Crystal record: GdAlB4 (Cmmm)

The starting structure is that of LuAlB4 (Cmmm), with Lu replaced by Gd.

Method
VASP relaxed the atoms and the lattice in PBE+U, with PBE PAW potentials (B, Al, Gd), a 520 eV cutoff, Gaussian smearing of 0.1 eV, U = 6 eV on Gd f and 5×5×4 k-points along the computed cell's own vectors. The spins are collinear and spin–orbit coupling is left out, so no moment has an orbital part. An atom's moment is the part within a sphere round it, so the atoms' moments needn't add up to the cell's. In a test, a search of spin orders like the one below ended with antiparallel spins for three in four known antiferromagnets, and with parallel ones for seven in eight ferromagnets.

Computing times, on virtual CPUs of a shared server
Method | k-points | Work | Runs | Total CPU time
PBE+U (VASP) | 5×5×4 | 1 cell of 24 atoms, relaxed | 8 | 7.3 h
A total includes any relaxation, mostly from another method's geometry, and further runs for band edges, spin states, other properties or references, whose cells and meshes can differ.

The PBE+U formation energy is against the pure elements, each relaxed by the same method, and has no fitted corrections. In a test on known compounds, such values lay typically 0.05 eV per atom from measured enthalpies, and over 0.18 in one case of ten. It doesn't show whether the crystal is stable against other compounds.

Results
Net spin moment of the 24-atom cell: PBE+U gives 0.00 μB
Formation energy: PBE+U gives −0.448 eV/atom
Volume: PBE+U gives 10.43 Å³ per atom

In PBE+U the state given has antiparallel spins that cancel, and no gap or one of under 0.1 eV. Its spins started with sizes of 7 μB on Gd. The cell was doubled to hold this order. The crystal was first relaxed from a start with parallel spins, and two other patterns of signs were then tried at that geometry. The lower lay 5 meV per atom of Gd below the first state, so it was relaxed in its turn and is the one given. The first had parallel spins, with a net moment of 28.18 μB for this cell. So small a difference leaves the true order open. The relaxation kept the symmetry of the atoms and their starting spins. Any distortions of under 0.02 Å were then averaged out.

Structure
The crystal is orthorhombic (Cmmm). Its 24-atom cell in extended XYZ format, in Å:
24
Lattice="3.6898 -4.7106 0 3.6898 4.7106 0 0 0 7.2005" pbc="T T T"
B 5.328 -1.497 1.8
B 3.69 0.861 1.8
B 6.475 0 1.8
B 5.328 1.497 1.8
B 2.051 -1.497 1.8
B 0.904 0 1.8
B 3.69 -0.861 1.8
B 2.051 1.497 1.8
B 5.328 -1.497 5.4
B 3.69 0.861 5.4
B 6.475 0 5.4
B 5.328 1.497 5.4
B 2.051 -1.497 5.4
B 0.904 0 5.4
B 3.69 -0.861 5.4
B 2.051 1.497 5.4
Al 5.021 0 0
Al 2.358 0 0
Al 5.021 0 3.6
Al 2.358 0 3.6
Gd 3.69 2.829 0
Gd 3.69 -2.829 0
Gd 3.69 2.829 3.6
Gd 3.69 -2.829 3.6

Spin moments in μB, in the same order of atoms:
PBE+U: 0.00 0.00 0.00 0.00 0.00 0.00 0.00 0.00 0.00 0.00 0.00 0.00 0.00 0.00 0.00 0.00 0.00 0.00 0.00 0.00 6.87 −6.87 −6.87 6.87